GaAlBSb3 (C2221)

GaAlBSb3 was built from GaAlBAs3 (C2221; itself made from GaAs by substitution) by replacing As by Sb.

Method
PBE: plane-wave DFT (Quantum ESPRESSO), gave the structure
HSE06@PBE: hybrid DFT (GPAW), at the PBE geometry
MACE-MPA-0: machine-learned potential, relaxed for itself

Computing times, on virtual CPUs of a shared server
Method | k-points | One run
PBE (Quantum ESPRESSO) | 5×5×5 | not given
r2SCAN (GPAW) | 5×5×5 | 29 min on 8 CPUs
HSE06@PBE (GPAW) | 3×3×3 | 7 min on 8 CPUs
MACE-MPA-0 | n/a | under 1 s on 1 CPU
One run is the wall time to compute the 12-atom cell from scratch, at fixed geometry with those k-points, plus any analysis of its bands, orbitals and charges, which differs between methods.

Structure
The crystal is orthorhombic (C2221). Its primitive cell in fractional coordinates:
a, b, c = 9.259, 9.259, 5.877 Å; α, β, γ = 90°, 90°, 142.57°
B 0.5748 0.4252 0.75
B 0.4252 0.5748 0.25
Al 0.7455 0.2545 0.25
Al 0.2545 0.7455 0.75
Ga 0.9165 0.0835 0.75
Ga 0.0835 0.9165 0.25
Sb 0.4328 0.1173 0.5402
Sb 0.2879 0.2879 0
Sb 0.1173 0.4328 0.4598
Sb 0.8827 0.5672 0.9598
Sb 0.7121 0.7121 0.5
Sb 0.5672 0.8827 0.0402

Al has 4 Sb at 2.66 Å; Ga has 4 Sb at 2.69 to 2.70 Å; B has 4 Sb at 2.33 to 2.34 Å.

Stability
At 0 K, MACE-MPA-0 finds no imaginary vibration in a supercell of 24 atoms. In PBE it is unstable against its elements.

Properties
Property | Method and value
Band gap (eV) | PBE gives 0.51, HSE06@PBE gives 0.99
Formation energy (eV/atom) | PBE gives 0.094, MACE-MPA-0 gives 0.093
Volume per atom (Å³) | PBE gives 25.52, MACE-MPA-0 gives 25.63
Bulk modulus (GPa) | MACE-MPA-0 gives 59
Harmonic-mean electron mass (m_e) | PBE gives 0.069
Harmonic-mean hole mass (m_e) | PBE gives 0.11

In PBE the gap is direct; the valence edge is mainly Sb p.